Relaxed structures: TiPdSi2

One point defect at a time was put into TiPdSi2: Ti-on-Si antisite (next to 4 Pd, 4 Si and 3 Ti); Ti vacancy; Pd-on-Ti antisite. The perfect cell has 32 atoms. Its lattice was held, and the atoms relaxed.

TiPdSi2 (Pmn21), relaxed in PBEsol (VASP):
{"group": "Pmn2_1", "cell": {"a": 3.91, "b": 5.724, "c": 5.043}, "sites": [["Pd", "2a", 0, 0.903, 0.3654], ["Si", "2a", 0, 0.2894, 0.643], ["Si", "2a", 0, 0.8215, 0.8552], ["Ti", "2a", 0, 0.4144, 0.1364]]}

A neutral Ti-on-Si antisite (next to 4 Pd, 4 Si and 3 Ti) in TiPdSi2 (Pmn21), 32-atom cell, relaxed in PBEsol (VASP):
32
Lattice="7.8192 0 0 -3.9096 -5.7236 -5.0427 3.9096 5.7236 -5.0427" pbc="T T T"
Pd 7.819 0.453 -8.5
Pd 3.91 0.532 -8.284
Si 1.962 -1.013 -8.242
Si 5.857 -1.013 -8.242
Ti -1.853 -3.333 -6.894
Ti 1.853 -3.333 -6.894
Ti 2.205 2.418 -6.88
Ti 5.614 2.418 -6.88
Si 3.91 -1.757 -6.79
Si 0 -1.497 -6.805
Si 7.819 3.749 -6.761
Ti 7.819 1.161 -6.032
Si 0 -4.697 -5.78
Si 3.91 -4.615 -5.849
Pd 2.032 -0.627 -5.668
Pd 5.787 -0.627 -5.668
Si 3.91 0.953 -5.721
Si 1.937 1.641 -4.369
Si 5.882 1.641 -4.369
Si -1.924 -4.042 -4.342
Si 1.924 -4.042 -4.342
Ti 3.91 -2.419 -4.267
Ti 0 -2.315 -4.327
Ti 3.91 3.316 -4.34
Ti 7.819 3.333 -4.275
Si 1.991 -0.995 -3.198
Si 5.828 -0.995 -3.198
Pd 3.91 0.561 -3.217
Pd 7.819 0.591 -3.195
Si 0 -1.488 -1.773
Pd 2.027 -0.567 -0.652
Pd 5.792 -0.567 -0.652

A neutral Ti vacancy in TiPdSi2 (Pmn21), 32-atom cell, relaxed in PBEsol (VASP):
31
Lattice="7.8192 0 0 -3.9096 -5.7236 -5.0427 3.9096 5.7236 -5.0427" pbc="T T T"
Si 1.955 -1.085 -8.329
Si 5.864 -0.941 -8.332
Pd 3.799 0.563 -8.254
Pd 7.929 0.563 -8.254
Ti -1.955 -3.341 -6.873
Ti 5.864 2.359 -6.874
Ti 1.955 -3.335 -6.824
Si -0.019 -1.615 -6.824
Si 3.928 -1.615 -6.824
Pd 1.955 -0.464 -5.861
Si 3.869 1.155 -5.816
Si 7.86 1.155 -5.816
Si -0.042 -4.72 -5.738
Si 3.951 -4.72 -5.738
Pd 5.864 -0.526 -5.614
Ti 0.231 -2.371 -4.355
Ti 3.678 -2.371 -4.355
Si 1.955 -4.222 -4.316
Si 1.955 1.606 -4.334
Si 5.864 1.664 -4.317
Ti 3.889 3.354 -4.325
Ti 7.84 3.354 -4.325
Si -1.955 -3.729 -4.195
Si 5.864 -1.385 -3.316
Si 1.955 -0.86 -3.183
Pd 4.013 0.533 -3.167
Pd 7.715 0.533 -3.167
Si -0.027 -1.809 -1.812
Si 3.937 -1.809 -1.812
Pd 5.864 -0.602 -0.864
Pd 1.955 -0.585 -0.674

A neutral Pd-on-Ti antisite in TiPdSi2 (Pmn21), 32-atom cell, relaxed in PBEsol (VASP):
32
Lattice="7.8192 0 0 -3.9096 -5.7236 -5.0427 3.9096 5.7236 -5.0427" pbc="T T T"
Si 1.955 -1.113 -8.29
Si 5.864 -1.036 -8.314
Pd 3.887 0.526 -8.23
Pd 7.842 0.526 -8.23
Pd 1.955 2.515 -7.215
Ti -1.955 -3.338 -6.909
Ti 1.955 -3.351 -6.827
Si -0.002 -1.643 -6.825
Si 3.911 -1.643 -6.825
Ti 5.864 2.375 -6.822
Pd 1.955 -0.537 -5.77
Si 3.863 1.124 -5.816
Si 7.866 1.124 -5.816
Si 0.008 -4.694 -5.736
Si 3.902 -4.694 -5.736
Pd 5.864 -0.523 -5.745
Si -1.955 -4.061 -4.401
Si 1.955 -4.079 -4.271
Ti 0.052 -2.358 -4.335
Ti 3.857 -2.358 -4.335
Si 1.955 1.565 -4.319
Si 5.864 1.618 -4.298
Ti 3.903 3.305 -4.328
Ti 7.826 3.305 -4.328
Si 5.864 -0.977 -3.329
Si 1.955 -0.977 -3.212
Pd 3.936 0.539 -3.114
Pd 7.793 0.539 -3.114
Si 0.009 -1.725 -1.779
Si 3.9 -1.725 -1.779
Pd 5.864 -0.575 -0.696
Pd 1.955 -0.548 -0.619
